Relaxed structures: Sc4Ru2GaSn

One point defect at a time was put into Sc4Ru2GaSn: Sc vacancy (next to 1 Ga, 4 Ru, 6 Sc and 3 Sn); Sc-on-Ga antisite; Sn vacancy. The perfect cell has 32 atoms. Its lattice was held, and the atoms relaxed.

Sc4Ru2GaSn (R-3m), relaxed in r2SCAN:
{"group": "R-3m", "cell": {"a": 4.68, "c": 23.021}, "sites": [["Ga", "3a", 0, 0, 0], ["Ru", "6c", 0, 0, 0.2499], ["Sc", "6c", 0, 0, 0.121], ["Sc", "6c", 0, 0, 0.3717], ["Sn", "3b", 0, 0, 0.5]]}

Sc4Ru2GaSn (R-3m), relaxed in PBEsol:
{"group": "R-3m", "cell": {"a": 4.641, "c": 22.826}, "sites": [["Ga", "3a", 0, 0, 0], ["Ru", "6c", 0, 0, 0.2498], ["Sc", "6c", 0, 0, 0.1211], ["Sc", "6c", 0, 0, 0.3718], ["Sn", "3b", 0, 0, 0.5]]}

A neutral Sc vacancy (next to 1 Ga, 4 Ru, 6 Sc and 3 Sn) in Sc4Ru2GaSn (R-3m), 32-atom cell, relaxed in r2SCAN:
{"group": "R3m", "cell": {"a": 9.361, "c": 23.021}, "sites": [["Ga", "3a", 0, 0, 0.0493], ["Ga", "9b", 0.0108, 0.5054, 0.0024], ["Ru", "3a", 0, 0, 0.2494], ["Ru", "3a", 0, 0, 0.7451], ["Ru", "9b", 0.0036, 0.5018, 0.2482], ["Ru", "9b", 0.0054, 0.5027, 0.749], ["Sc", "3a", 0, 0, 0.3688], ["Sc", "3a", 0, 0, 0.6264], ["Sc", "3a", 0, 0, 0.8749], ["Sc", "9b", 0.0071, 0.5035, 0.3683], ["Sc", "9b", 0.0183, 0.5091, 0.6248], ["Sc", "9b", 0.1714, 0.3428, 0.2153], ["Sc", "9b", 0.1751, 0.3502, 0.4579], ["Sn", "3a", 0, 0, 0.4928], ["Sn", "9b", 0.1988, 0.3977, 0.8248]]}

A neutral Sc vacancy (next to 1 Ga, 4 Ru, 6 Sc and 3 Sn) in Sc4Ru2GaSn (R-3m), 32-atom cell, relaxed in PBEsol:
{"group": "R3m", "cell": {"a": 9.282, "c": 22.826}, "sites": [["Ga", "3a", 0, 0, 0.548], ["Ga", "9b", 0.012, 0.506, 0.5033], ["Ru", "3a", 0, 0, 0.2446], ["Ru", "3a", 0, 0, 0.749], ["Ru", "9b", 0.0032, 0.5016, 0.7483], ["Ru", "9b", 0.0045, 0.5022, 0.2488], ["Sc", "3a", 0, 0, 0.1263], ["Sc", "3a", 0, 0, 0.3753], ["Sc", "3a", 0, 0, 0.8688], ["Sc", "9b", 0.0078, 0.5039, 0.8682], ["Sc", "9b", 0.018, 0.509, 0.1245], ["Sc", "9b", 0.172, 0.344, 0.7157], ["Sc", "9b", 0.1758, 0.3517, 0.9588], ["Sn", "3a", 0, 0, 0.9922], ["Sn", "9b", 0.202, 0.404, 0.324]]}

A neutral Sc-on-Ga antisite in Sc4Ru2GaSn (R-3m), 32-atom cell, relaxed in r2SCAN:
{"group": "R-3m", "cell": {"a": 9.361, "c": 23.021}, "sites": [["Ga", "9e", 0, 0.5, 0], ["Ru", "6c", 0, 0, 0.2492], ["Ru", "18h", 0.0059, 0.503, 0.7487], ["Sc", "3a", 0, 0, 0], ["Sc", "6c", 0, 0, 0.1243], ["Sc", "6c", 0, 0, 0.3722], ["Sc", "18h", 0.0007, 0.5003, 0.121], ["Sc", "18h", 0.0089, 0.5044, 0.3725], ["Sn", "3b", 0, 0, 0.5], ["Sn", "9d", 0, 0.5, 0.5]]}

A neutral Sc-on-Ga antisite in Sc4Ru2GaSn (R-3m), 32-atom cell, relaxed in PBEsol:
{"group": "R-3m", "cell": {"a": 9.282, "c": 22.826}, "sites": [["Ga", "9e", 0, 0.5, 0], ["Ru", "6c", 0, 0, 0.2489], ["Ru", "18h", 0.0058, 0.5029, 0.7488], ["Sc", "3a", 0, 0, 0], ["Sc", "6c", 0, 0, 0.1242], ["Sc", "6c", 0, 0, 0.3722], ["Sc", "18h", 0.0006, 0.5003, 0.1211], ["Sc", "18h", 0.0086, 0.5043, 0.3726], ["Sn", "3b", 0, 0, 0.5], ["Sn", "9d", 0, 0.5, 0.5]]}

A neutral Sn vacancy in Sc4Ru2GaSn (R-3m), 32-atom cell, relaxed in r2SCAN (doubtful: the result may have an error that comes from the set-up or the analysis):
{"group": "R-3m", "cell": {"a": 9.361, "c": 23.021}, "sites": [["Ga", "3b", 0, 0, 0.5], ["Ga", "9d", 0, 0.5, 0.5], ["Ru", "6c", 0, 0, 0.2501], ["Ru", "18h", 0.0044, 0.5022, 0.2487], ["Sc", "6c", 0, 0, 0.1242], ["Sc", "6c", 0, 0, 0.3772], ["Sc", "18h", 0.0051, 0.5025, 0.8728], ["Sc", "18h", 0.0251, 0.5125, 0.624], ["Sn", "9e", 0, 0.5, 0]]}

A neutral Sn vacancy in Sc4Ru2GaSn (R-3m), 32-atom cell, relaxed in PBEsol (doubtful: the result may have an error that comes from the set-up or the analysis):
{"group": "R-3m", "cell": {"a": 9.282, "c": 22.826}, "sites": [["Ga", "3a", 0, 0, 0], ["Ga", "9e", 0, 0.5, 0], ["Ru", "6c", 0, 0, 0.25], ["Ru", "18h", 0.0047, 0.5023, 0.7487], ["Sc", "6c", 0, 0, 0.1227], ["Sc", "6c", 0, 0, 0.3757], ["Sc", "18h", 0.0045, 0.5023, 0.3728], ["Sc", "18h", 0.0252, 0.5126, 0.1241], ["Sn", "9d", 0, 0.5, 0.5]]}
